Computed properties of FeNi6 (R-3m)

The starting structure is that of Ni (Fm-3m), with 1/7 of the Ni replaced by Fe in one ordered arrangement.

Method
The geometry is from r2SCAN (VASP, 500 eV cutoff) under symmetry constraints. Single-point runs followed with r2SCAN-L (VASP). Values from PBEsol (VASP) and the machine-learned potential MACE-MPA-0 follow a separate relaxation.

Computing times, on virtual CPUs of a shared Intel Xeon server
Method | k-points | One run
r2SCAN (VASP) | 18×18×18 | not given
PBEsol (VASP) | 18×18×18 | not given
r2SCAN-L (VASP) | 18×18×18 | not given
MACE-MPA-0 | n/a | under 1 s on 1 CPU
PBEsol+DMFT (w2dynamics) | 16×16×16 | 14 min on 16 CPUs
One run is the wall time to compute the 7-atom cell from scratch, at fixed geometry with those k-points, plus any analysis of its bands, orbitals and charges, which differs between methods. DMFT's k-points and times are for primitive cells, which can have fewer atoms, and one run covers its bands and all the iterations of its loop.

r2SCAN tends to overstate a metal's moments. r2SCAN-L is an orbital-free form of r2SCAN, which takes the density's Laplacian in place of the kinetic energy density. The density of states is a broadened average over interpolated bands, and can be 20% or more from the value at the Fermi level itself. The spins were started parallel, and another order may lie lower.

Structure
The crystal is trigonal (R-3m). Its primitive cell in POSCAR format:
FeNi6
1.0
-2.4745 0 0
1.2373 -2.143 0
1.2373 0.7143 14.1513
Fe Ni
1 6
Direct
0 0.5 0.5
0.57 0.785 0.3551
0.1412 0.0706 0.2118
0.7137 0.3568 0.0705
0.2863 0.6432 0.9295
0.8588 0.9294 0.7882
0.43 0.215 0.6449

Stability
At 0 K, MACE-MPA-0 finds no imaginary vibration at the zone centre.

Properties
Property | r2SCAN | PBEsol | MACE-MPA-0 | r2SCAN-L
Formation energy (eV/atom) | −0.005 | −0.002 | 0.003 | n/a
Spin moment per atom (μB) | 1.02 | 0.88 | n/a | 0.92
Volume per atom (Å³) | 10.72 | 10.49 | 11.08 | n/a
Bulk modulus (GPa) | n/a | n/a | 200 | n/a
Density of states at E_F (states/eV per atom) | 1.10 | 1.41 | n/a | 1.26

It has no band gap in r2SCAN, and the states at the Fermi level are mainly Ni d. Dynamical mean-field theory (PBEsol+DMFT in w2dynamics; U = 6.6 eV and J = 0.82 eV on Fe d; U = 8.5 eV and J = 0.93 eV on Ni d) describes the paramagnet at 600 K. Such results depend on U and J. The paramagnet is a metal whose carriers scatter off the localised d electrons of Fe, so no mass enhancement is given. It has unscreened d moments of up to 2.0 μB.